Relaxed structures: UCuSb

In UCuSb, one U atom in 12 was replaced by Y, Zr or Ta. All runs used one cell of 36 atoms, in which the atoms and the lattice relaxed.

UCuSb (P63/mmc), spin-polarized, relaxed in r2SCAN (doubtful):
{"group": "P6_3/mmc", "cell": {"a": 4.97, "c": 5.749}, "sites": [["Cu", "2d", "1/3", "2/3", 0.75], ["Sb", "2c", "1/3", "2/3", 0.25], ["U", "2a", 0, 0, 0]]}

Y substituting for U in UCuSb (P63/mmc), 1 in 12, spin-polarized, relaxed in PBEsol:
{"group": "P-31m", "cell": {"a": 8.376, "c": 11.414}, "sites": [["Cu", "6k", 0, 0.3305, 0.1289], ["Cu", "6k", 0, 0.3376, 0.6231], ["Sb", "6k", 0, 0.3254, 0.8716], ["Sb", "6k", 0, 0.3361, 0.3777], ["U", "1b", 0, 0, 0.5], ["U", "2c", "1/3", "2/3", 0], ["U", "2d", "1/3", "2/3", 0.5], ["U", "2e", 0, 0, 0.2803], ["U", "4h", "1/3", "2/3", 0.252], ["Y", "1a", 0, 0, 0]]}

Zr substituting for U in UCuSb (P63/mmc), 1 in 12, spin-polarized, relaxed in PBEsol:
{"group": "P-31m", "cell": {"a": 8.403, "c": 11.196}, "sites": [["Cu", "6k", 0, 0.3251, 0.1257], ["Cu", "6k", 0, 0.3374, 0.6249], ["Sb", "6k", 0, 0.3234, 0.8757], ["Sb", "6k", 0, 0.3358, 0.3757], ["U", "1b", 0, 0, 0.5], ["U", "2c", "1/3", "2/3", 0], ["U", "2d", "1/3", "2/3", 0.5], ["U", "2e", 0, 0, 0.2733], ["U", "4h", "1/3", "2/3", 0.2475], ["Zr", "1a", 0, 0, 0]]}

Ta substituting for U in UCuSb (P63/mmc), 1 in 12, spin-polarized, relaxed in PBEsol:
{"group": "P-31m", "cell": {"a": 8.417, "c": 11.063}, "sites": [["Cu", "6k", 0, 0.3191, 0.1248], ["Cu", "6k", 0, 0.3374, 0.6263], ["Sb", "6k", 0, 0.3208, 0.8796], ["Sb", "6k", 0, 0.3358, 0.3745], ["Ta", "1a", 0, 0, 0], ["U", "1b", 0, 0, 0.5], ["U", "2c", "1/3", "2/3", 0], ["U", "2d", "1/3", "2/3", 0.5], ["U", "2e", 0, 0, 0.2691], ["U", "4h", "1/3", "2/3", 0.2445]]}

Ta substituting for U in UCuSb (P63/mmc), 1 in 12, spin-polarized, relaxed in r2SCAN (doubtful):
{"group": "P-31m", "cell": {"a": 8.574, "c": 11.345}, "sites": [["Cu", "6k", 0, 0.3136, 0.1233], ["Cu", "6k", 0, 0.3354, 0.6248], ["Sb", "6k", 0, 0.3187, 0.8813], ["Sb", "6k", 0, 0.3367, 0.373], ["Ta", "1a", 0, 0, 0], ["U", "1b", 0, 0, 0.5], ["U", "2c", "1/3", "2/3", 0], ["U", "2d", "1/3", "2/3", 0.5], ["U", "2e", 0, 0, 0.2669], ["U", "4h", "1/3", "2/3", 0.244]]}
